Relaxed structures from a DFT study of interstitial Pd in HfO2 (Pca21)

They can include metastable forms and reference structures, such as a clean host or a free molecule. Learned potentials proposed many of the starting structures, and made any amorphous part.

A periodic cell (Hf32O64Pd, charge +4), relaxed in DD-RSH-CAM:
97
Lattice="10.4923 0 0 5.2462 -10.0601 0 5.2462 0 -10.1175" pbc="T T T"
Hf 10.668 -8.875 -10.075
Hf 13.215 -5.965 -10.109
Hf 10.677 -3.809 -10.103
Hf 8.034 -1.401 -10.109
Hf 13.46 -1.233 -10.049
Hf 16.54 -8.837 -9.94
Pd 13.867 -8.701 -9.918
O 15.065 -9.977 -9.017
O 12.531 -9.805 -9.027
O 15.076 -0.162 -8.906
O 17.772 -9.944 -8.814
O 11.894 -5.158 -8.812
O 17.17 -5.184 -8.83
O 14.526 -4.891 -8.838
O 9.298 -4.807 -8.826
O 13.797 -7.328 -8.516
O 6.074 -2.76 -8.46
O 8.646 -7.248 -8.445
O 11.26 -2.758 -8.37
O 11.223 -7.84 -8.254
O 13.889 -2.284 -8.277
O 8.606 -2.183 -8.324
O 16.578 -7.782 -8.183
Hf 10.271 -6.208 -7.574
Hf 15.587 -6.163 -7.558
Hf 7.698 -3.863 -7.566
Hf 12.902 -3.844 -7.514
Hf 10.313 -1.25 -7.468
Hf 5.072 -1.382 -7.394
Hf 18.317 -8.664 -7.262
Hf 12.885 -8.664 -7.209
O 14.235 -9.964 -6.356
O 6.387 -0.102 -6.375
O 9.017 -10.006 -6.269
O 6.407 -5.217 -6.29
O 11.637 -5.227 -6.288
O 9.021 -4.89 -6.279
O 14.299 -4.885 -6.305
O 11.622 -0.111 -6.339
O 9.488 -7.407 -5.97
O 14.7 -7.391 -6.046
O 6.983 -2.782 -5.898
O 12.278 -2.842 -5.814
O 9.666 -2.252 -5.802
O 4.4 -2.282 -5.683
O 12.155 -7.779 -5.607
O 17.458 -7.81 -5.619
Hf 15.774 -8.9 -5.068
Hf 10.519 -8.929 -4.993
Hf 7.992 -6.174 -4.961
Hf 13.237 -6.152 -4.993
Hf 5.377 -3.893 -4.984
Hf 10.593 -3.885 -5.009
Hf 7.96 -1.22 -5.047
Hf 13.19 -1.244 -5
O 14.439 -9.901 -3.816
O 11.836 -5.25 -3.761
O 9.258 -4.899 -3.758
O 14.47 -4.862 -3.783
O 6.567 -0.222 -3.826
O 11.786 -0.211 -3.836
O 9.178 -9.909 -3.746
O 6.623 -5.195 -3.748
O 8.591 -7.254 -3.263
O 13.855 -7.242 -3.334
O 11.196 -2.85 -3.291
O 8.561 -2.203 -3.314
O 11.148 -7.95 -3.218
O 5.894 -7.898 -3.244
O 5.954 -2.846 -3.239
O 3.306 -2.185 -3.216
Hf 7.591 -8.933 -2.66
Hf 12.953 -8.926 -2.584
Hf 10.338 -6.264 -2.513
Hf 5.05 -6.213 -2.496
Hf 12.909 -3.873 -2.545
Hf 7.701 -3.819 -2.492
Hf 5.081 -1.188 -2.505
Hf 10.293 -1.171 -2.523
O 8.861 -9.931 -1.273
O 9.107 -4.899 -1.268
O 3.847 -4.814 -1.273
O 1.137 -0.139 -1.273
O 14.318 -9.867 -1.246
O 11.682 -5.254 -1.243
O 6.459 -5.184 -1.243
O 6.499 -0.202 -1.244
O 12.569 -7.752 -0.889
O 7.246 -7.772 -0.775
O 12.372 -2.929 -0.783
O 9.786 -2.267 -0.824
O 4.52 -2.184 -0.755
O 4.627 -7.159 -0.714
O 7.196 -2.87 -0.697
O 9.851 -7.386 -0.595
Hf 13.354 -6.116 -0.002
Hf 10.67 -3.891 -0.006

A periodic cell (Hf32O64Pd, charge +3, net moment 1 μB), relaxed in DD-RSH-CAM:
97
Lattice="10.4923 0 0 5.2462 -10.0601 0 5.2462 0 -10.1175" pbc="T T T"
Hf 10.657 -8.882 -10.097
Hf 13.239 -5.992 -10.087
Hf 10.68 -3.832 -10.107
Hf 13.431 -1.222 -10.065
Hf 16.445 -8.845 -9.966
Pd 13.795 -8.712 -9.884
O 15.013 -10.036 -9.034
O 12.45 -9.866 -9.008
O 15 -0.121 -8.908
O 17.686 -9.971 -8.832
O 11.886 -5.165 -8.816
O 17.157 -5.192 -8.832
O 9.287 -4.815 -8.833
O 14.526 -4.832 -8.845
O 8.623 -7.23 -8.412
O 6.051 -2.774 -8.44
O 11.249 -2.774 -8.364
O 11.194 -7.848 -8.265
O 13.779 -7.171 -8.323
O 13.86 -2.252 -8.271
O 8.603 -2.196 -8.323
O 16.535 -7.809 -8.188
Hf 10.279 -6.195 -7.574
Hf 15.563 -6.162 -7.557
Hf 7.691 -3.866 -7.568
Hf 12.909 -3.85 -7.528
Hf 10.313 -1.25 -7.481
Hf 5.061 -1.359 -7.424
Hf 12.856 -8.683 -7.272
Hf 18.29 -8.7 -7.317
O 14.246 -9.924 -6.369
O 6.383 -0.116 -6.368
O 9.026 -9.984 -6.303
O 6.427 -5.218 -6.286
O 11.653 -5.231 -6.289
O 9.036 -4.872 -6.285
O 14.306 -4.856 -6.304
O 11.634 -0.132 -6.339
O 9.566 -7.353 -5.926
O 14.845 -7.3 -5.9
O 7.017 -2.792 -5.879
O 12.293 -2.849 -5.812
O 9.685 -2.228 -5.787
O 4.426 -2.264 -5.704
O 7.04 -7.854 -5.621
O 12.228 -7.811 -5.609
Hf 15.805 -8.893 -5.06
Hf 7.972 -1.203 -5.055
Hf 10.539 -8.915 -5.005
Hf 8.005 -6.179 -4.972
Hf 13.264 -6.158 -4.997
Hf 5.391 -3.889 -4.989
Hf 10.607 -3.884 -5.013
Hf 13.204 -1.231 -5.028
O 9.187 -9.905 -3.807
O 14.451 -9.895 -3.818
O 11.849 -5.246 -3.765
O 9.266 -4.898 -3.761
O 14.489 -4.869 -3.782
O 6.579 -0.217 -3.824
O 11.808 -0.224 -3.83
O 6.634 -5.208 -3.749
O 13.835 -7.226 -3.288
O 11.192 -2.859 -3.279
O 3.314 -2.205 -3.26
O 8.56 -2.196 -3.307
O 5.899 -7.914 -3.237
O 11.143 -7.949 -3.211
O 8.588 -7.249 -3.248
O 5.958 -2.86 -3.241
Hf 7.621 -8.95 -2.648
Hf 12.948 -8.921 -2.577
Hf 10.33 -6.258 -2.506
Hf 5.06 -6.225 -2.495
Hf 12.923 -3.874 -2.546
Hf 7.697 -3.824 -2.494
Hf 5.064 -1.177 -2.519
Hf 10.298 -1.175 -2.528
O 8.902 -10.037 -1.384
O 14.318 -9.864 -1.256
O 9.107 -4.895 -1.266
O 3.845 -4.83 -1.274
O 1.143 -0.143 -1.278
O 11.686 -5.253 -1.245
O 6.465 -5.194 -1.24
O 6.498 -0.209 -1.248
O 12.536 -7.774 -0.859
O 7.195 -7.764 -0.773
O 12.387 -2.919 -0.781
O 9.787 -2.25 -0.814
O 4.539 -2.223 -0.775
O 4.599 -7.167 -0.708
O 7.201 -2.878 -0.695
O 9.803 -7.347 -0.569
Hf 13.338 -6.128 -0.003
Hf 10.673 -3.881 -0.013
Hf 2.827 -1.378 -0.014

A periodic cell (Hf32O64Pd, charge +2), relaxed in DD-RSH-CAM:
97
Lattice="10.4923 0 0 5.2462 -10.0601 0 5.2462 0 -10.1175" pbc="T T T"
Hf 10.585 -8.881 -10.075
Hf 16.243 -8.793 -10.064
Hf 18.585 -6.137 -10.112
Hf 15.923 -3.858 -10.115
Hf 13.318 -1.199 -10.098
Hf 7.997 -1.325 -10.027
Pd 13.691 -8.707 -9.868
O 14.79 -9.996 -8.954
O 11.922 -5.174 -8.853
O 17.168 -5.206 -8.856
O 19.839 -9.897 -8.813
O 14.532 -4.872 -8.848
O 9.304 -4.831 -8.85
O 12.079 -0.102 -8.829
O 6.681 -0.239 -8.747
O 13.748 -7.322 -8.414
O 11.175 -7.883 -8.293
O 16.519 -7.847 -8.275
O 8.606 -7.2 -8.344
O 5.99 -2.86 -8.338
O 11.243 -2.814 -8.349
O 8.611 -2.216 -8.292
O 13.864 -2.203 -8.321
Hf 10.31 -6.196 -7.567
Hf 15.593 -6.192 -7.579
Hf 7.699 -3.876 -7.558
Hf 12.944 -3.833 -7.553
Hf 5.085 -1.212 -7.559
Hf 18.275 -8.855 -7.503
Hf 10.364 -1.207 -7.533
Hf 12.773 -8.878 -7.356
O 14.274 -9.911 -6.353
O 9.058 -9.911 -6.267
O 6.438 -5.226 -6.327
O 11.696 -5.209 -6.321
O 9.071 -4.862 -6.313
O 14.325 -4.862 -6.335
O 11.681 -0.163 -6.321
O 6.38 -0.165 -6.234
O 14.953 -7.249 -5.877
O 9.736 -7.236 -5.811
O 7.136 -2.856 -5.791
O 12.369 -2.846 -5.803
O 4.503 -2.209 -5.789
O 9.764 -2.184 -5.777
O 7.136 -7.884 -5.739
O 12.323 -7.856 -5.69
Hf 15.871 -8.882 -5.08
Hf 5.402 -3.856 -5.055
Hf 10.583 -8.878 -4.955
Hf 8.036 -6.206 -5.028
Hf 13.285 -6.171 -5.036
Hf 10.642 -3.859 -5.035
Hf 8.019 -1.199 -5.025
Hf 13.269 -1.212 -5.034
O 14.515 -9.871 -3.804
O 6.646 -5.2 -3.796
O 11.895 -5.209 -3.8
O 9.266 -4.849 -3.79
O 14.517 -4.847 -3.807
O 6.643 -0.187 -3.768
O 11.866 -0.204 -3.81
O 9.244 -9.892 -3.734
O 5.938 -7.867 -3.3
O 8.607 -7.228 -3.268
O 13.849 -7.202 -3.286
O 5.957 -2.833 -3.271
O 11.206 -2.848 -3.259
O 3.343 -2.188 -3.264
O 8.587 -2.158 -3.253
O 11.205 -7.894 -3.202
Hf 7.626 -8.898 -2.635
Hf 12.981 -8.897 -2.566
Hf 7.695 -3.824 -2.555
Hf 5.078 -6.191 -2.53
Hf 10.349 -6.199 -2.512
Hf 12.944 -3.863 -2.547
Hf 5.076 -1.203 -2.496
Hf 10.326 -1.166 -2.508
O 8.876 -9.91 -1.252
O 6.481 -5.167 -1.278
O 11.743 -5.194 -1.274
O 3.866 -4.819 -1.277
O 9.108 -4.763 -1.284
O 6.454 -0.168 -1.252
O 14.298 -9.874 -1.248
O 1.131 -0.083 -1.248
O 12.545 -7.836 -0.769
O 7.16 -7.718 -0.816
O 1.894 -2.868 -0.76
O 4.589 -7.178 -0.735
O 9.915 -7.092 -0.692
O 7.158 -2.836 -0.747
O 4.511 -2.179 -0.737
O 9.814 -2.16 -0.713
Hf 8.041 -5.988 -0.038
Hf 5.426 -3.825 0

A periodic cell (Hf32O64Pd, charge +1, net moment 1 μB), relaxed in DD-RSH-CAM:
97
Lattice="10.4923 0 0 5.2462 -10.0601 0 5.2462 0 -10.1175" pbc="T T T"
Hf 10.614 -8.875 -10.09
Hf 16.157 -8.854 -10.077
Hf 18.556 -6.162 -10.113
Hf 15.925 -3.85 -10.113
Hf 10.659 -3.83 -10.113
Hf 13.323 -1.19 -10.105
Hf 8.044 -1.281 -10.045
Pd 13.611 -8.64 -9.83
O 11.906 -5.181 -8.854
O 17.149 -5.217 -8.853
O 9.29 -4.844 -8.853
O 14.522 -4.835 -8.859
O 9.528 -0.012 -8.943
O 19.837 -9.886 -8.835
O 12.062 -0.12 -8.84
O 6.68 -0.249 -8.747
O 11.179 -7.879 -8.301
O 16.483 -7.871 -8.292
O 8.593 -7.197 -8.331
O 5.974 -2.872 -8.323
O 11.239 -2.832 -8.342
O 8.609 -2.24 -8.299
O 13.857 -2.186 -8.314
O 13.761 -7.186 -8.246
Hf 10.311 -6.189 -7.572
Hf 15.565 -6.202 -7.584
Hf 7.689 -3.881 -7.563
Hf 12.951 -3.839 -7.564
Hf 5.091 -1.198 -7.569
Hf 18.256 -8.862 -7.531
Hf 10.365 -1.222 -7.532
Hf 12.802 -8.86 -7.367
O 9.066 -9.903 -6.3
O 14.284 -9.903 -6.347
O 6.442 -5.224 -6.316
O 11.702 -5.209 -6.321
O 9.075 -4.857 -6.315
O 14.33 -4.844 -6.325
O 11.692 -0.172 -6.323
O 6.392 -0.154 -6.24
O 7.151 -7.888 -5.76
O 9.752 -7.223 -5.81
O 14.99 -7.225 -5.819
O 7.143 -2.851 -5.789
O 12.373 -2.845 -5.808
O 4.517 -2.199 -5.789
O 9.764 -2.184 -5.759
O 12.341 -7.856 -5.681
Hf 15.887 -8.884 -5.079
Hf 13.28 -1.202 -5.053
Hf 10.593 -8.87 -4.972
Hf 8.034 -6.205 -5.036
Hf 13.301 -6.171 -5.033
Hf 5.41 -3.855 -5.047
Hf 10.652 -3.863 -5.033
Hf 8.023 -1.191 -5.025
O 9.248 -9.892 -3.783
O 14.522 -9.873 -3.805
O 6.661 -5.207 -3.785
O 11.909 -5.206 -3.794
O 14.538 -4.859 -3.792
O 9.274 -4.849 -3.79
O 6.647 -0.18 -3.77
O 11.883 -0.204 -3.803
O 5.942 -7.879 -3.32
O 8.612 -7.233 -3.283
O 13.843 -7.201 -3.265
O 11.208 -2.851 -3.253
O 5.966 -2.836 -3.272
O 3.346 -2.197 -3.285
O 11.2 -7.895 -3.203
O 8.591 -2.152 -3.245
Hf 7.649 -8.897 -2.605
Hf 12.976 -8.893 -2.551
Hf 5.095 -6.215 -2.511
Hf 10.338 -6.203 -2.508
Hf 12.955 -3.86 -2.533
Hf 7.69 -3.819 -2.545
Hf 5.067 -1.18 -2.51
Hf 10.338 -1.164 -2.514
O 8.984 -9.945 -1.317
O 14.324 -9.869 -1.259
O 11.727 -5.196 -1.27
O 6.459 -5.138 -1.273
O 3.848 -4.841 -1.27
O 9.093 -4.781 -1.282
O 6.48 -0.193 -1.258
O 1.174 -0.101 -1.242
O 7.053 -7.655 -0.912
O 12.494 -7.862 -0.754
O 4.52 -2.204 -0.762
O 4.538 -7.193 -0.726
O 9.878 -7.11 -0.696
O 1.909 -2.862 -0.747
O 7.17 -2.84 -0.728
O 9.819 -2.157 -0.718
Hf 8.022 -6.012 -0.03

A periodic cell (Hf32O64Pd), relaxed in DD-RSH-CAM:
97
Lattice="10.4923 0 0 5.2462 -10.0601 0 5.2462 0 -10.1175" pbc="T T T"
Hf 10.682 -8.87 -10.082
Hf 15.956 -3.85 -10.115
Hf 8.072 -1.164 -10.066
Pd 13.712 -8.184 -9.401
O 19.821 -9.885 -8.852
O 11.909 -5.211 -8.918
O 17.167 -5.21 -8.876
O 14.512 -4.934 -8.91
O 9.293 -4.845 -8.879
O 12.021 -0.157 -8.859
O 9.499 -0.035 -8.949
O 6.671 -0.235 -8.764
O 11.16 -7.895 -8.256
O 16.434 -7.892 -8.306
O 8.575 -7.189 -8.321
O 5.95 -2.893 -8.299
O 11.231 -2.866 -8.348
O 8.6 -2.222 -8.305
O 13.857 -2.209 -8.333
Hf 18.226 -8.879 -7.575
Hf 10.314 -6.187 -7.599
Hf 7.707 -3.869 -7.594
Hf 12.966 -3.884 -7.608
Hf 5.08 -1.194 -7.58
Hf 10.371 -1.225 -7.558
O 13.743 -7.101 -7.529
Hf 15.584 -6.219 -7.527
Hf 12.774 -8.881 -7.268
O 11.731 -5.222 -6.363
O 9.101 -4.85 -6.351
O 9.055 -9.897 -6.32
O 14.309 -9.893 -6.32
O 6.485 -5.214 -6.338
O 14.387 -4.767 -6.334
O 11.704 -0.186 -6.324
O 6.368 -0.194 -6.218
O 7.189 -7.901 -5.785
O 9.793 -7.201 -5.8
O 7.169 -2.857 -5.782
O 12.395 -2.854 -5.838
O 4.532 -2.171 -5.776
O 9.78 -2.188 -5.762
O 12.357 -7.945 -5.504
O 15.183 -7.1 -5.547
Hf 8.047 -6.2 -5.074
Hf 13.346 -6.205 -5.109
Hf 5.417 -3.856 -5.071
Hf 10.684 -3.871 -5.066
Hf 13.281 -1.202 -5.064
Hf 10.575 -8.872 -4.95
Hf 15.937 -8.889 -5.035
Hf 8.044 -1.194 -5.02
O 9.247 -9.905 -3.781
O 14.543 -9.874 -3.792
O 6.665 -5.212 -3.823
O 11.927 -5.222 -3.834
O 9.278 -4.838 -3.84
O 14.529 -4.846 -3.809
O 6.655 -0.197 -3.764
O 11.912 -0.195 -3.782
O 5.97 -7.915 -3.255
O 8.611 -7.215 -3.309
O 11.219 -2.857 -3.269
O 5.974 -2.837 -3.285
O 3.347 -2.194 -3.279
O 13.813 -7.183 -3.221
O 8.613 -2.138 -3.24
O 11.166 -7.94 -3.148
Hf 5.07 -6.235 -2.562
Hf 10.355 -6.196 -2.554
Hf 7.693 -3.803 -2.605
Hf 7.709 -8.878 -2.539
Hf 12.977 -8.895 -2.544
Hf 12.965 -3.865 -2.539
Hf 5.076 -1.174 -2.527
Hf 10.371 -1.16 -2.506
O 9.129 -4.736 -1.36
O 9.113 -9.874 -1.292
O 14.371 -9.864 -1.266
O 11.732 -5.204 -1.29
O 6.442 -5.131 -1.35
O 3.85 -4.851 -1.285
O 6.515 -0.232 -1.27
O 1.254 -0.136 -1.224
O 7.086 -7.721 -0.89
O 9.833 -7.127 -0.784
O 4.535 -2.19 -0.774
O 12.473 -7.903 -0.724
O 4.561 -7.191 -0.711
O 1.937 -2.851 -0.725
O 7.196 -2.872 -0.732
O 9.841 -2.149 -0.713
Hf 7.981 -5.941 -0.195
Hf 10.798 -8.908 -0.031
Hf 13.305 -6.193 -0.012
Hf 5.397 -3.826 -0.024
Hf 8.087 -1.185 -0.005

A periodic cell (Hf32O64Pd, charge -1, net moment 1 μB), relaxed in DD-RSH-CAM:
97
Lattice="10.4923 0 0 5.2462 -10.0601 0 5.2462 0 -10.1175" pbc="T T T"
Hf 10.699 -8.878 -10.086
Hf 8.072 -1.181 -10.064
Pd 13.693 -8.3 -9.426
O 9.561 -0.125 -9.011
O 19.835 -9.881 -8.859
O 11.902 -5.221 -8.927
O 17.159 -5.21 -8.904
O 14.5 -4.933 -8.904
O 9.291 -4.838 -8.887
O 12.052 -0.141 -8.855
O 6.671 -0.238 -8.777
O 11.241 -2.865 -8.367
O 16.445 -7.898 -8.253
O 8.575 -7.175 -8.314
O 5.945 -2.891 -8.314
O 8.592 -2.235 -8.294
O 13.859 -2.206 -8.325
O 11.154 -7.891 -8.249
Hf 18.246 -8.873 -7.572
Hf 10.318 -6.164 -7.606
Hf 7.686 -3.886 -7.608
Hf 12.966 -3.899 -7.611
Hf 5.101 -1.183 -7.587
Hf 10.386 -1.237 -7.564
Hf 15.495 -6.249 -7.516
Hf 12.783 -8.765 -7.234
O 13.549 -6.849 -7.195
O 14.322 -9.861 -6.352
O 6.465 -5.231 -6.365
O 11.687 -5.167 -6.361
O 9.081 -4.849 -6.359
O 9.076 -9.889 -6.326
O 14.409 -4.686 -6.313
O 11.721 -0.193 -6.332
O 6.393 -0.167 -6.236
O 7.221 -7.927 -5.764
O 9.814 -7.193 -5.802
O 7.168 -2.854 -5.793
O 12.39 -2.837 -5.844
O 9.775 -2.172 -5.764
O 4.562 -2.139 -5.761
O 15.232 -7.102 -5.522
O 12.367 -7.98 -5.382
Hf 8.041 -6.204 -5.088
Hf 13.36 -6.208 -5.132
Hf 5.424 -3.854 -5.074
Hf 10.675 -3.856 -5.061
Hf 13.295 -1.205 -5.076
Hf 15.948 -8.903 -5.046
Hf 8.038 -1.173 -5.049
Hf 10.57 -8.879 -4.947
O 9.242 -9.913 -3.786
O 14.534 -9.878 -3.81
O 6.675 -5.216 -3.835
O 11.926 -5.22 -3.848
O 14.543 -4.86 -3.806
O 9.272 -4.837 -3.849
O 6.644 -0.219 -3.764
O 11.909 -0.21 -3.791
O 5.965 -7.936 -3.266
O 8.611 -7.221 -3.328
O 11.217 -2.862 -3.264
O 5.973 -2.849 -3.273
O 3.348 -2.206 -3.295
O 8.608 -2.143 -3.26
O 13.819 -7.188 -3.195
O 11.147 -7.963 -3.117
Hf 12.964 -8.895 -2.551
Hf 5.08 -6.254 -2.559
Hf 10.355 -6.196 -2.57
Hf 12.974 -3.878 -2.551
Hf 7.696 -3.81 -2.601
Hf 7.707 -8.885 -2.55
Hf 5.074 -1.177 -2.52
Hf 10.359 -1.163 -2.515
O 6.444 -5.135 -1.356
O 9.145 -4.74 -1.362
O 9.093 -9.897 -1.312
O 14.365 -9.866 -1.276
O 11.742 -5.213 -1.309
O 3.853 -4.862 -1.29
O 6.506 -0.229 -1.262
O 1.246 -0.144 -1.236
O 7.064 -7.709 -0.939
O 9.844 -7.124 -0.816
O 4.527 -2.22 -0.794
O 12.482 -7.901 -0.714
O 4.566 -7.193 -0.695
O 1.936 -2.865 -0.733
O 7.202 -2.867 -0.737
O 9.839 -2.151 -0.721
Hf 8.008 -5.984 -0.188
Hf 10.802 -8.883 -0.002
Hf 13.308 -6.191 -0.018
Hf 10.709 -3.864 -0.012
Hf 5.409 -3.841 -0.04
Hf 8.087 -1.183 -0.003

A periodic cell (Hf32O64Pd, charge -2), relaxed in DD-RSH-CAM:
97
Lattice="10.4923 0 0 5.2462 -10.0601 0 5.2462 0 -10.1175" pbc="T T T"
Hf 10.614 -3.901 -10.108
Hf 13.261 -1.153 -10.1
Hf 18.423 -6.372 -10.008
O 14.518 -9.889 -8.938
O 19.773 -9.915 -8.917
O 16.735 -7.429 -8.897
O 11.89 -5.219 -8.866
O 17.215 -5.02 -8.897
O 14.492 -4.769 -8.924
O 6.632 -0.228 -8.853
O 9.289 -4.893 -8.83
O 11.87 -0.096 -8.819
O 13.787 -7.146 -8.357
O 8.623 -2.223 -8.402
O 11.134 -7.913 -8.286
O 11.194 -2.864 -8.293
O 5.924 -2.829 -8.298
O 13.77 -2.167 -8.31
O 8.556 -7.203 -8.133
Hf 15.693 -6 -7.763
Hf 12.823 -8.906 -7.607
Hf 10.326 -6.203 -7.57
Hf 12.922 -3.872 -7.579
Hf 7.755 -3.808 -7.592
Hf 5.017 -1.159 -7.594
Hf 10.316 -1.151 -7.527
Hf 18.002 -8.825 -7.423
Pd 15.269 -8.342 -7.069
O 8.761 -0.178 -6.52
O 6.51 -5.254 -6.363
O 14.385 -4.96 -6.358
O 9.006 -9.875 -6.348
O 11.728 -5.229 -6.338
O 9.108 -4.824 -6.32
O 6.303 -0.133 -6.333
O 11.744 -0.364 -6.2
O 7.123 -2.884 -5.808
O 4.513 -2.217 -5.78
O 9.777 -2.245 -5.761
O 12.5 -7.914 -5.729
O 9.851 -7.142 -5.722
O 12.451 -2.938 -5.748
O 7.34 -7.958 -5.492
Hf 10.605 -8.881 -5.053
Hf 5.399 -3.924 -5.059
Hf 10.694 -3.88 -5.056
Hf 13.341 -6.228 -4.959
Hf 8.081 -6.15 -5.022
Hf 7.98 -1.251 -5.035
Hf 13.278 -1.195 -5.04
Hf 16.06 -8.736 -4.763
O 15.291 -6.832 -4.662
O 14.527 -9.871 -3.868
O 9.283 -9.894 -3.81
O 6.684 -5.167 -3.8
O 11.905 -5.234 -3.79
O 9.299 -4.846 -3.795
O 6.623 -0.219 -3.824
O 14.444 -4.685 -3.749
O 11.95 -0.162 -3.701
O 11.139 -7.937 -3.262
O 5.966 -2.85 -3.296
O 8.548 -7.164 -3.211
O 11.197 -2.859 -3.247
O 8.585 -2.179 -3.228
O 3.301 -2.149 -3.199
O 13.619 -7.121 -3.019
O 5.96 -7.982 -2.82
Hf 12.919 -8.932 -2.578
Hf 4.968 -6.222 -2.56
Hf 10.327 -6.216 -2.53
Hf 7.683 -3.853 -2.493
Hf 12.944 -3.871 -2.487
Hf 5.059 -1.215 -2.547
Hf 10.333 -1.165 -2.536
Hf 7.769 -8.868 -2.426
O 9.117 -9.917 -1.284
O 14.326 -9.891 -1.322
O 6.417 -5.235 -1.283
O 9.07 -4.85 -1.289
O 6.46 -0.242 -1.273
O 11.648 -5.226 -1.246
O 3.782 -4.89 -1.229
O 1.228 -0.226 -1.234
O 12.419 -7.983 -0.865
O 9.722 -7.254 -0.82
O 4.524 -2.222 -0.764
O 7.142 -2.874 -0.707
O 1.887 -2.839 -0.731
O 9.749 -2.148 -0.74
O 7.213 -7.967 -0.568
O 4.489 -7.21 -0.6
Hf 10.688 -8.881 -0.06
Hf 5.392 -8.907 -0.023
Hf 8.019 -6.211 -0.012
Hf 10.665 -3.79 -0.033
Hf 2.806 -1.172 -0.002

A periodic cell (Hf32O64Pd, charge -3, net moment 1 μB), relaxed in DD-RSH-CAM:
97
Lattice="10.4923 0 0 5.2462 -10.0601 0 5.2462 0 -10.1175" pbc="T T T"
Hf 16.026 -8.84 -10.093
Hf 8.039 -1.123 -10.063
Hf 10.871 -8.831 -9.977
Pd 13.614 -8.356 -9.508
O 9.615 -0.194 -9.076
O 19.841 -9.878 -8.889
O 11.858 -5.259 -8.92
O 17.122 -5.227 -8.92
O 14.452 -4.909 -8.912
O 9.256 -4.813 -8.878
O 12.065 -0.137 -8.868
O 6.599 -0.383 -8.735
O 11.236 -2.885 -8.361
O 8.536 -7.132 -8.275
O 5.9 -2.94 -8.301
O 8.575 -2.243 -8.288
O 13.836 -2.21 -8.318
O 16.471 -7.924 -8.232
O 11.032 -7.952 -8.048
Hf 18.274 -8.879 -7.599
Hf 15.402 -6.3 -7.561
Hf 10.294 -6.137 -7.585
Hf 7.647 -3.895 -7.617
Hf 12.956 -3.929 -7.607
Hf 10.377 -1.253 -7.585
Hf 5.076 -1.196 -7.586
Hf 12.78 -8.704 -7.253
O 13.435 -6.756 -7.13
O 14.318 -9.877 -6.414
O 6.444 -5.257 -6.367
O 9.054 -4.843 -6.359
O 11.739 -0.227 -6.368
O 9.085 -9.898 -6.338
O 11.645 -5.129 -6.343
O 14.401 -4.686 -6.293
O 6.401 -0.154 -6.23
O 7.24 -7.958 -5.786
O 9.827 -7.159 -5.771
O 7.16 -2.864 -5.799
O 12.389 -2.839 -5.839
O 9.771 -2.168 -5.769
O 4.566 -2.16 -5.746
O 15.205 -7.162 -5.61
O 12.414 -8 -5.308
Hf 15.942 -8.942 -5.126
Hf 8.023 -6.215 -5.109
Hf 13.386 -6.21 -5.08
Hf 5.423 -3.89 -5.056
Hf 8.017 -1.165 -5.081
Hf 13.307 -1.217 -5.088
Hf 10.581 -8.86 -4.955
Hf 10.664 -3.836 -5.043
O 14.527 -9.891 -3.87
O 9.273 -4.837 -3.855
O 9.25 -9.923 -3.818
O 6.711 -5.231 -3.811
O 11.948 -5.214 -3.84
O 14.588 -4.896 -3.78
O 6.638 -0.23 -3.765
O 11.907 -0.238 -3.818
O 5.941 -7.976 -3.414
O 8.637 -7.258 -3.401
O 11.211 -2.867 -3.251
O 5.971 -2.841 -3.282
O 3.341 -2.218 -3.307
O 8.602 -2.15 -3.289
O 11.146 -7.957 -3.121
O 13.876 -7.203 -3.129
Hf 7.683 -8.877 -2.599
Hf 12.955 -8.899 -2.567
Hf 10.341 -6.19 -2.596
Hf 7.687 -3.796 -2.588
Hf 12.995 -3.886 -2.53
Hf 5.067 -1.165 -2.522
Hf 10.337 -1.148 -2.529
Hf 5.196 -6.375 -2.425
O 9.069 -9.879 -1.362
O 14.304 -9.917 -1.353
O 9.126 -4.752 -1.367
O 6.895 -7.449 -1.306
O 11.726 -5.211 -1.318
O 6.415 -5.03 -1.333
O 3.839 -4.882 -1.268
O 6.464 -0.2 -1.262
O 1.224 -0.116 -1.264
O 9.816 -7.129 -0.89
O 4.489 -2.228 -0.826
O 12.474 -7.891 -0.715
O 1.917 -2.857 -0.73
O 7.18 -2.815 -0.742
O 9.828 -2.159 -0.738
O 4.575 -7.189 -0.567
Hf 7.987 -6.036 -0.178
Hf 13.293 -6.191 -0.007
Hf 10.692 -3.864 -0.024
Hf 5.376 -3.816 -0.033
Hf 8.086 -1.148 -0.021
